Computed properties of ZrTi2Pd5 (Imm2)

ZrTi2Pd5 was derived from Ti3Pd5 (P4/mmm) by replacing 33.3% of the Ti by Zr in an ordered pattern.

How was it computed?
Structure relaxed by r2SCAN in our DFT code. Also run on that structure: the hybrid HSE06 (our DFT code). Relaxed separately: PBEsol (our DFT code).

Computing times, on virtual CPUs of a shared AMD EPYC server
Method | k-points | One run
r2SCAN (our DFT code) | 7×7×7 | 4.1 min on 2 CPUs
r2SCAN (VASP) | 7×7×7 | not given
PBEsol (our DFT code) | 7×7×7 | 2.4 min on 2 CPUs
HSE06 (our DFT code) | 7×7×7 | 2.9 min on 16 CPUs
One run is the wall time to compute the 16-atom cell from scratch, at fixed geometry with those k-points, plus any analysis of its bands, orbitals and charges, which differs between methods.

HSE06 tends to make a metal's bands too wide and its moments too large, so a GGA is often nearer to measurement. The density of states is a broadened average over interpolated bands, and can be 20% or more from the value at the Fermi level itself.

Where are the atoms?
data_ZrTi2Pd5
_symmetry_space_group_name_H-M 'Imm2'
_symmetry_Int_Tables_number 44
_cell_length_a 4.728
_cell_length_b 4.731
_cell_length_c 23.052
_cell_angle_alpha 90
_cell_angle_beta 90
_cell_angle_gamma 90
loop_
_atom_site_label
_atom_site_fract_x
_atom_site_fract_y
_atom_site_fract_z
Zr1 0 0 0.9994
Ti1 0 0 0.4995
Zr2 0 0.5 0.1841
Ti2 0.5 0 0.1811
Ti3 0 0.5 0.3217
Ti4 0.5 0 0.3186
Pd1 0 0 0.2522
Pd2 0 0 0.7507
Pd3 0 0 0.1288
Pd4 0 0 0.6266
Pd5 0 0 0.3718
Pd6 0 0 0.8697
Pd7 0 0.5 0.0588
Pd8 0.5 0 0.0612
Pd9 0 0.5 0.4384
Pd10 0.5 0 0.4374

What does the calculation predict?
Property | r2SCAN | HSE06 | PBEsol
Formation energy (eV/atom) | −0.673 | n/a | −0.659
Volume per atom (Å³) | 16.11 | n/a | 15.76
Density of states within 0.4 eV of E_F (states/eV per atom) | 0.66 | 0.47 | 0.72

It has no band gap in r2SCAN. It has none in HSE06 either. The force field EAM has no result, as it relaxes the crystal to another structure.

What is known of its stability?
At 0 K, PBEsol finds it unstable, with imaginary vibration at the zone centre (down to 45i cm⁻¹).